Relaxed structures: Sc3In2AlN6

The amount of C in Sc3In2AlN6 was varied, by putting it in place of one N atom (next to 2 Al, 1 In and 3 Sc) in cells of 24 and 12 atoms. In each cell the atoms and the lattice relaxed.

Sc3In2AlN6 (C2/m), relaxed in LDA (VASP):
{"group": "C2/m", "cell": {"a": 16.325, "b": 3.163, "c": 5.364, "beta": 108.51}, "sites": [["Al", "2d", 0, 0.5, 0.5], ["In", "4i", 0.1644, 0, 0.8288], ["N", "4i", 0.0764, 0, 0.413], ["N", "4i", 0.0772, 0.5, 0.9022], ["N", "4i", 0.2465, 0, 0.2617], ["Sc", "2a", 0, 0, 0], ["Sc", "4i", 0.1642, 0.5, 0.3342]]}

C substituting for N (next to 2 Al, 1 In and 3 Sc) in Sc3In2AlN6 (C2/m), 8.33% C, relaxed in LDA (VASP):
24
Lattice="-1.8067 -3.1766 5.0351 1.8096 -3.1798 -5.036 6.4566 1.587 5.0818" pbc="T T T"
In 3.629 -3.182 -2.489
C 1.745 -3.179 -1.335
N 4.629 -1.576 -1.138
Sc 2.729 -1.586 -0.016
Sc 5.539 -3.173 0.056
Sc 8.259 -1.592 0.057
N 0.839 -4.76 1.246
N 3.665 -3.18 1.194
N 0.837 -1.598 1.245
N 6.51 -1.592 1.318
In 1.817 -3.177 2.523
In 4.65 -1.595 2.553
N -0.073 -3.177 3.726
N 5.631 -3.191 3.808
N 5.621 0.01 3.809
N 2.831 -1.605 3.9
Sc 0.925 -1.591 5.016
Sc 3.725 -3.188 5.099
Sc 6.439 -1.591 5.081
N 1.849 -3.178 6.248
N 4.729 -1.589 6.405
Al 5.539 -3.153 7.623
In 2.822 -1.585 7.586
Al 5.539 -0.03 7.622

C substituting for N (next to 2 Al, 1 In and 3 Sc) in Sc3In2AlN6 (C2/m), 16.7% C, relaxed in LDA (VASP):
12
Lattice="0 3.1765 0 -1.8137 0 5.0618 6.4954 -1.5882 5.1151" pbc="T T T"
N 0.855 1.588 1.221
In 1.816 0 2.553
C -0.055 0 3.73
N 2.867 1.588 3.933
Sc 3.753 0 5.115
Sc 0.95 1.588 5.07
Sc 6.482 1.588 5.127
N 1.87 0 6.289
N 4.737 1.588 6.42
In 2.848 1.588 7.64
Al 5.533 0 7.655
N 3.837 0 8.895
